Relaxed structures: Zr3N4

In Zr3N4, every Zr atom was replaced by Ti, Sn or Hf. Each began in the structure of Zr3N4, and the atoms and the lattice relaxed within its symmetry.

Zr3N4 (Pnma), relaxed in r2SCAN:
{"group": "Pnma", "cell": {"a": 9.796, "b": 3.282, "c": 10.817}, "sites": [["N", "4c", 0.0059, 0.25, 0.2255], ["N", "4c", 0.103, 0.75, 0.5277], ["N", "4c", 0.1432, 0.75, 0.0182], ["N", "4c", 0.2375, 0.75, 0.2849], ["Zr", "4c", 0.0691, 0.25, 0.8751], ["Zr", "4c", 0.1069, 0.25, 0.4065], ["Zr", "4c", 0.2309, 0.25, 0.1471]]}

Ti3N4 (Pnma), relaxed in r2SCAN:
{"group": "Pnma", "cell": {"a": 9.332, "b": 2.999, "c": 9.971}, "sites": [["N", "4c", 0.0095, 0.25, 0.2253], ["N", "4c", 0.1042, 0.75, 0.5317], ["N", "4c", 0.141, 0.75, 0.0161], ["N", "4c", 0.2407, 0.75, 0.2849], ["Ti", "4c", 0.07, 0.25, 0.8742], ["Ti", "4c", 0.1083, 0.25, 0.4069], ["Ti", "4c", 0.2225, 0.25, 0.1433]]}

Sn3N4 (Pnma), unstable to distortion according to a learned potential, relaxed in r2SCAN:
{"group": "Pnma", "cell": {"a": 10.325, "b": 3.258, "c": 10.608}, "sites": [["N", "4c", 0.0312, 0.25, 0.2213], ["N", "4c", 0.1095, 0.75, 0.5221], ["N", "4c", 0.125, 0.75, 0.01], ["N", "4c", 0.2378, 0.25, 0.7678], ["Sn", "4c", 0.0645, 0.25, 0.8733], ["Sn", "4c", 0.0973, 0.25, 0.4019], ["Sn", "4c", 0.2223, 0.25, 0.139]]}

Hf3N4 (Pnma), relaxed in r2SCAN:
{"group": "Pnma", "cell": {"a": 9.794, "b": 3.235, "c": 10.688}, "sites": [["Hf", "4c", 0.0696, 0.25, 0.875], ["Hf", "4c", 0.1061, 0.25, 0.4067], ["Hf", "4c", 0.2271, 0.25, 0.146], ["N", "4c", 0.0087, 0.25, 0.2246], ["N", "4c", 0.1034, 0.75, 0.5295], ["N", "4c", 0.1414, 0.75, 0.0177], ["N", "4c", 0.2388, 0.75, 0.2848]]}

Sn3N4 (Pnma), held on the lattice of Zr3N4, relaxed in r2SCAN:
{"group": "Pnma", "cell": {"a": 9.798, "b": 3.282, "c": 10.817}, "sites": [["N", "4c", 0.0269, 0.25, 0.2224], ["N", "4c", 0.109, 0.75, 0.5228], ["N", "4c", 0.1292, 0.75, 0.0116], ["N", "4c", 0.2438, 0.25, 0.7745], ["Sn", "4c", 0.0635, 0.25, 0.8763], ["Sn", "4c", 0.1033, 0.25, 0.402], ["Sn", "4c", 0.2249, 0.25, 0.1427]]}

Sn3N4 (Pnma), held on the lattice of Zr3N4, relaxed in PBEsol:
{"group": "Pnma", "cell": {"a": 9.659, "b": 3.266, "c": 10.77}, "sites": [["N", "4c", 0.0245, 0.25, 0.2227], ["N", "4c", 0.1075, 0.75, 0.526], ["N", "4c", 0.1318, 0.75, 0.0113], ["N", "4c", 0.2491, 0.25, 0.7792], ["Sn", "4c", 0.064, 0.25, 0.8769], ["Sn", "4c", 0.1075, 0.25, 0.403], ["Sn", "4c", 0.225, 0.25, 0.1438]]}
